Relaxed structures: GaAlP2

In GaAlP2, every Ga atom was replaced by B or In. Each began in the structure of GaAlP2, and the atoms and the lattice relaxed within its symmetry.

GaAlP2 (P-4m2), relaxed in optB88-vdW (CP2K):
{"group": "P-4m2", "cell": {"a": 3.901, "c": 5.516}, "sites": [["Al", "1c", 0.5, 0.5, 0.5], ["Ga", "1a", 0, 0, 0], ["P", "2g", 0, 0.5, 0.7471]]}

BAlP2 (P-4m2), relaxed in optB88-vdW (CP2K):
{"group": "P-4m2", "cell": {"a": 3.512, "c": 5.219}, "sites": [["Al", "1c", 0.5, 0.5, 0.5], ["B", "1a", 0, 0, 0], ["P", "2g", 0, 0.5, 0.7896]]}

InAlP2 (P-4m2), relaxed in LDA (GPAW):
{"group": "P-4m2", "cell": {"a": 3.977, "c": 5.615}, "sites": [["Al", "1c", 0.5, 0.5, 0.5], ["In", "1a", 0, 0, 0], ["P", "2g", 0, 0.5, 0.729]]}

InAlP2 (P-4m2), relaxed in optB88-vdW (CP2K):
{"group": "P-4m2", "cell": {"a": 4.047, "c": 5.754}, "sites": [["Al", "1c", 0.5, 0.5, 0.5], ["In", "1a", 0, 0, 0], ["P", "2g", 0, 0.5, 0.7254]]}

InAlP2 (P-4m2), held on the lattice of GaAlP2, relaxed in LDA (GPAW):
{"group": "P-4m2", "cell": {"a": 3.846, "c": 5.43}, "sites": [["Al", "1c", 0.5, 0.5, 0.5], ["In", "1a", 0, 0, 0], ["P", "2g", 0, 0.5, 0.7279]]}

InAlP2 (P-4m2), held on the lattice of GaAlP2, relaxed in optB88-vdW (CP2K):
{"group": "P-4m2", "cell": {"a": 3.901, "c": 5.515}, "sites": [["Al", "1c", 0.5, 0.5, 0.5], ["In", "1a", 0, 0, 0], ["P", "2g", 0, 0.5, 0.724]]}
